Magnetic moments of Mg2GdAg9 (P63/mmc)

The starting structure is that of Mg2DyCu9 (P63/mmc), with Dy replaced by Gd, and Cu replaced by Ag.

Method
VASP relaxed the atoms and the lattice in PBE+U, with PBE PAW potentials (Mg, Ag, Gd), a 520 eV cutoff, Gaussian smearing of 0.1 eV, U = 6 eV on Gd f and 6×6×2 k-points along the computed cell's own vectors. The spins are collinear and spin–orbit coupling is left out, so no moment has an orbital part. An atom's moment is the part within a sphere round it, so the atoms' moments needn't add up to the cell's. In a test, a search of spin orders like the one below ended with antiparallel spins for three in four known antiferromagnets, and with parallel ones for seven in eight ferromagnets.

Computing times, on virtual CPUs of a shared Intel Xeon server
Method | k-points | Work | Runs | Total CPU time
PBE+U (VASP) | 6×6×2 | 1 cell of 24 atoms, relaxed | 5 | 7 h
A total includes any relaxation, mostly from another method's geometry, and further runs for band edges, spin states, other properties or references, whose cells and meshes can differ.

A machine-learned potential finds that the relaxed structure, once disturbed, distorts and gains about 18 meV per atom or more. The PBE+U formation energy is against the pure elements, each relaxed by the same method, and has no fitted corrections. In a test on known compounds, such values lay typically 0.05 eV per atom from measured enthalpies, and over 0.18 in one case of ten. It doesn't show whether the crystal is stable against other compounds.

Results
Net spin moment of the 24-atom cell: PBE+U gives 0.00 μB
Formation energy: PBE+U gives −0.107 eV/atom
Volume: PBE+U gives 20.36 Å³ per atom

In PBE+U the state given has antiparallel spins that cancel, and no gap or one of under 0.1 eV. Its spins started with sizes of 7 μB on Gd. The crystal was first relaxed from a start with parallel spins, and one other pattern of signs was then tried at that geometry. That lay 2 meV per atom of Gd below the first state, so it was relaxed in its turn and is the one given. The first had parallel spins, with a net moment of 14.91 μB for this cell. So small a difference leaves the true order open. The relaxation kept the symmetry of the atoms and their starting spins. Any distortions of under 0.02 Å were then averaged out.

Structure
The crystal is hexagonal (P63/mmc). Its 24-atom cell in JSON:
{"lattice_angstrom": [[5.5516, 0.0, 0.0], [-2.7758, 4.8078, 0.0], [0.0, 0.0, 18.3111]], "species": ["Mg", "Mg", "Mg", "Mg", "Ag", "Ag", "Ag", "Ag", "Ag", "Ag", "Ag", "Ag", "Ag", "Ag", "Ag", "Ag", "Ag", "Ag", "Ag", "Ag", "Ag", "Ag", "Gd", "Gd"], "fractional": [[0.6667, 0.3333, 0.0325], [0.3333, 0.6667, 0.9675], [0.3333, 0.6667, 0.5325], [0.6667, 0.3333, 0.4675], [0.1687, 0.8313, 0.1212], [0.3374, 0.1687, 0.6212], [0.6626, 0.8313, 0.3788], [0.0, 0.0, 0.75], [0.3374, 0.1687, 0.8788], [0.8313, 0.1687, 0.8788], [0.1687, 0.3374, 0.3788], [0.1687, 0.3374, 0.1212], [0.0, 0.0, 0.0], [0.8313, 0.6626, 0.6212], [0.6667, 0.3333, 0.75], [0.6626, 0.8313, 0.1212], [0.0, 0.0, 0.5], [0.8313, 0.6626, 0.8788], [0.3333, 0.6667, 0.25], [0.8313, 0.1687, 0.6212], [0.1687, 0.8313, 0.3788], [0.0, 0.0, 0.25], [0.3333, 0.6667, 0.75], [0.6667, 0.3333, 0.25]]}

Spin moments in μB, in the same order of atoms:
PBE+U: 0.00 0.00 0.00 0.00 0.00 0.00 0.00 0.00 0.00 0.00 0.00 0.00 0.00 0.00 0.00 0.00 0.00 0.00 0.00 0.00 0.00 0.00 6.98 −6.98